Relaxed structures: Sn4C3Ge

One point defect at a time was put into Sn4C3Ge: Sn-on-Ge antisite; C interstitial. The perfect cell has 32 atoms. Its lattice was held, and the atoms relaxed.

Sn4C3Ge (R3m), relaxed in r2SCAN:
{"group": "R3m", "cell": {"a": 3.723, "c": 37.558}, "sites": [["C", "3a", 0, 0, 0.2432], ["C", "3a", 0, 0, 0.4999], ["C", "3a", 0, 0, 0.7568], ["Ge", "3a", 0, 0, 0.9978], ["Sn", "3a", 0, 0, 0.1845], ["Sn", "3a", 0, 0, 0.4414], ["Sn", "3a", 0, 0, 0.6984], ["Sn", "3a", 0, 0, 0.9279]]}

A neutral Sn-on-Ge antisite in Sn4C3Ge (R3m), 32-atom cell, relaxed in r2SCAN:
{"group": "R3m", "cell": {"a": 7.447, "c": 37.558}, "sites": [["C", "3a", 0, 0, 0.243], ["C", "3a", 0, 0, 0.4999], ["C", "3a", 0, 0, 0.7569], ["C", "9b", 0.0014, 0.5007, 0.2419], ["C", "9b", 0.1667, 0.3333, 0.8333], ["C", "9b", 0.1682, 0.3364, 0.0909], ["Ge", "9b", 0.001, 0.5005, 0.0023], ["Sn", "3a", 0, 0, 0.0046], ["Sn", "3a", 0, 0, 0.0767], ["Sn", "3a", 0, 0, 0.3013], ["Sn", "3a", 0, 0, 0.5576], ["Sn", "3a", 0, 0, 0.8156], ["Sn", "9b", 0.0001, 0.5, 0.0726], ["Sn", "9b", 0.0114, 0.5057, 0.2996], ["Sn", "9b", 0.1668, 0.3336, 0.8915], ["Sn", "9b", 0.1673, 0.3346, 0.1493]]}

A neutral Sn-on-Ge antisite in Sn4C3Ge (R3m), 32-atom cell, relaxed in PBE:
{"group": "R3m", "cell": {"a": 7.499, "c": 38.065}, "sites": [["C", "3a", 0, 0, 0.2421], ["C", "3a", 0, 0, 0.4997], ["C", "3a", 0, 0, 0.7574], ["C", "9b", 0.0001, 0.5001, 0.5], ["C", "9b", 0.0012, 0.5006, 0.2413], ["C", "9b", 0.1676, 0.3352, 0.0915], ["Ge", "9b", 0.0058, 0.5029, 0.0034], ["Sn", "3a", 0, 0, 0.0041], ["Sn", "3a", 0, 0, 0.0768], ["Sn", "3a", 0, 0, 0.2998], ["Sn", "3a", 0, 0, 0.557], ["Sn", "3a", 0, 0, 0.8159], ["Sn", "9b", 0.0002, 0.5001, 0.5577], ["Sn", "9b", 0.0004, 0.5002, 0.0738], ["Sn", "9b", 0.0191, 0.5096, 0.2986], ["Sn", "9b", 0.167, 0.334, 0.1495]]}

A neutral C interstitial in Sn4C3Ge (R3m), 32-atom cell, relaxed in r2SCAN:
33
Lattice="-3.7233 -6.449 0 -3.7233 6.449 0 0 -4.2993 -12.5194" pbc="T T T"
Ge -2.171 -5.212 -12.454
Sn -3.407 0.03 -11.29
Sn -4.109 -6.507 -11.175
Sn -5.032 -3.569 -11.246
Sn -1.633 -2.792 -11.195
C -5.565 -3.178 -9.11
C -3.746 0.072 -9.086
C -3.76 -6.385 -9.01
C -1.867 -3.143 -9.045
Sn -3.704 -8.527 -8.473
Sn -1.913 -5.319 -8.492
Sn -5.597 -5.311 -8.372
Sn -3.733 -2.079 -8.409
C -1.959 -5.341 -6.252
C -0.065 -2.097 -6.339
C -3.758 -2.082 -6.215
C -1.929 1.139 -6.203
Sn -5.657 -1.064 -5.662
Sn -3.821 2.195 -5.748
Sn -1.898 -1.003 -5.556
Sn -3.807 -4.222 -5.529
C -3.751 2.604 -3.64
C -3.038 3.691 -3.621
C -6.056 -1.64 -3.546
C -3.661 -4.26 -3.373
C -1.826 -0.986 -3.386
Sn -1.883 -3.125 -2.762
Sn -3.739 -6.382 -2.716
Sn -3.51 -0.122 -2.22
Sn -4.826 -2.811 -1.949
Ge -3.128 2.185 -0.743
Ge -7.251 0.205 -0.091
Ge -5.484 3.021 -0.133

A neutral C interstitial in Sn4C3Ge (R3m), 32-atom cell, relaxed in PBE:
33
Lattice="-3.7494 -6.4941 0 -3.7494 6.4941 0 0 -4.3294 -12.6883" pbc="T T T"
Ge -2.219 -5.199 -12.676
Sn -3.475 0.046 -11.453
Sn -5.03 -3.598 -11.364
Sn -4.151 -6.542 -11.316
Sn -1.693 -2.804 -11.316
C -5.592 -3.205 -9.217
C -3.768 0.068 -9.213
C -3.778 -6.439 -9.132
C -1.877 -3.171 -9.147
Sn -3.721 -8.596 -8.575
Sn -1.917 -5.363 -8.592
Sn -5.634 -5.356 -8.482
Sn -3.753 -2.092 -8.508
C -0.052 -2.118 -6.419
C -1.961 -5.381 -6.336
C -3.772 -2.099 -6.298
C -1.931 1.141 -6.293
Sn -3.835 2.207 -5.813
Sn -5.685 -1.074 -5.737
Sn -3.823 -4.257 -5.606
Sn -1.897 -1.015 -5.636
C -3.74 2.614 -3.675
C -3.016 3.71 -3.658
C -6.071 -1.653 -3.599
C -3.669 -4.296 -3.436
C -1.833 -0.989 -3.447
Sn -3.753 -6.429 -2.758
Sn -1.88 -3.143 -2.819
Sn -3.572 -0.114 -2.332
Sn -4.839 -2.884 -1.949
Ge -3.226 2.189 -0.748
Ge -7.292 0.286 -0.093
Ge -5.651 3.035 -0.14
